Crystal record: C6H12Cl2HgN4S3 (P-1)

C6H12Cl2HgN4S3 was modelled from C6H12Cl2HgN4O3 (P-1) by replacing O by S.

How was it computed?
Structure relaxed by HSE06+D3 in the program VASP. Relaxed separately: r2SCAN+D3(BJ) (our DFT code).

Computing times, on virtual CPUs of a shared Intel Xeon server
Method | k-points | One run
HSE06+D3 (VASP) | 2×2×2 | not given
r2SCAN+D3(BJ) (our DFT code) | 3×3×2 | 3.5 min on 2 CPUs
r2SCAN+rVV10 (our DFT code) | 3×3×2 | 96 s on 2 CPUs
DD-r2SCANH (our DFT code) | 2×2×1 | 2.7 min on 2 CPUs
One run is the wall time to compute the 56-atom cell from scratch, at fixed geometry with those k-points, plus any analysis of its bands, orbitals and charges, which differs between methods. One run of DD-r2SCANH (our DFT code) leaves out the run for its permittivity. Semilocal runs correct the energies, forces and stresses of HSE06+D3 (VASP) for a coarse k-mesh, and a single run's time leaves them out.

An atom moved by 1.3 Å as the cell relaxed, so its bonds may not be those that it was built with. The cell's proportions changed by 25% as it relaxed. Spin-orbit coupling is left out of the properties listed below, though the crystal holds Hg. The formation energy's elemental references include diamond-cubic C and the S8 molecule. HSE06+D3 (VASP): In tests on layered crystals, this functional mostly had a layer's own lattice within 1%, but put the layers 2 to 3% too far apart. The HSE06+D3 k-mesh is coarse, which can put its gap about 0.05 eV off.

Where are the atoms?
The crystal is triclinic (P-1). Its primitive cell in extended XYZ format, in Å:
56
Lattice="7.6739 0.4891 -0.5321 3.9531 8.4706 0.0583 1.3159 1.9889 10.8577" pbc="T T T"
H 8.524 4.124 1.676
H 4.418 6.824 8.708
H 9.018 4.79 3.232
H 3.925 6.158 7.151
H 4.208 1.907 3.852
H 8.735 9.042 6.532
H 2.687 1.797 4.706
H 10.256 9.151 5.678
H 3.618 4.51 2.102
H 9.325 6.438 8.282
H 2.629 3.545 1.003
H 10.314 7.404 9.381
H 7.413 4.463 4.478
H 5.53 6.486 5.906
H 6.566 2.974 4.72
H 6.377 7.975 5.664
H 3.317 2.423 6.687
H 9.626 8.525 3.697
H 4.325 3.788 7.033
H 8.618 7.16 3.351
H 5.605 4.441 1.273
H 7.338 6.507 9.111
H 6.369 3.023 0.587
H 6.574 7.926 9.797
C 8.979 3.868 2.638
C 3.964 7.081 7.746
C 3.321 2.484 4.135
C 9.622 8.465 6.249
C 3.317 3.49 1.856
C 9.626 7.459 8.528
C 8.028 2.912 3.326
C 4.915 8.036 7.058
C 3.811 3.578 5.071
C 9.132 7.37 5.313
C 4.511 2.729 1.349
C 8.431 8.219 9.035
N 2.607 2.821 2.928
N 10.336 8.128 7.456
N 7.255 3.492 4.204
N 5.688 7.456 6.18
N 3.832 3.226 6.346
N 9.111 7.723 4.038
N 5.561 3.451 1.041
N 7.381 7.498 9.343
S 7.924 1.278 2.994
S 5.019 9.671 7.39
S 4.396 5.015 4.501
S 8.547 5.934 5.883
S 4.492 1.073 1.13
S 8.451 9.875 9.254
Cl 6.627 6.527 2.061
Cl 6.316 4.421 8.323
Cl 9.607 4.35 10.265
Cl 3.336 6.598 0.119
Hg 1.959 0.425 1.463
Hg 10.984 10.523 8.921

What is known of its stability?
At 0 K, the machine-learned potential SevenNet-0+D3(BJ) finds no imaginary vibration at the zone centre.

What does the calculation predict?
Property | Method and value
Band gap (eV) | HSE06+D3 gives 3.38, r2SCAN+D3(BJ) gives 2.39
Formation energy (eV/atom) | r2SCAN+D3(BJ) gives −0.225
Volume per atom (Å³) | HSE06+D3 gives 12.24, r2SCAN+D3(BJ) gives 11.86

The hybrid DD-r2SCANH in our DFT code disagrees on the band gap, giving 4.70 eV.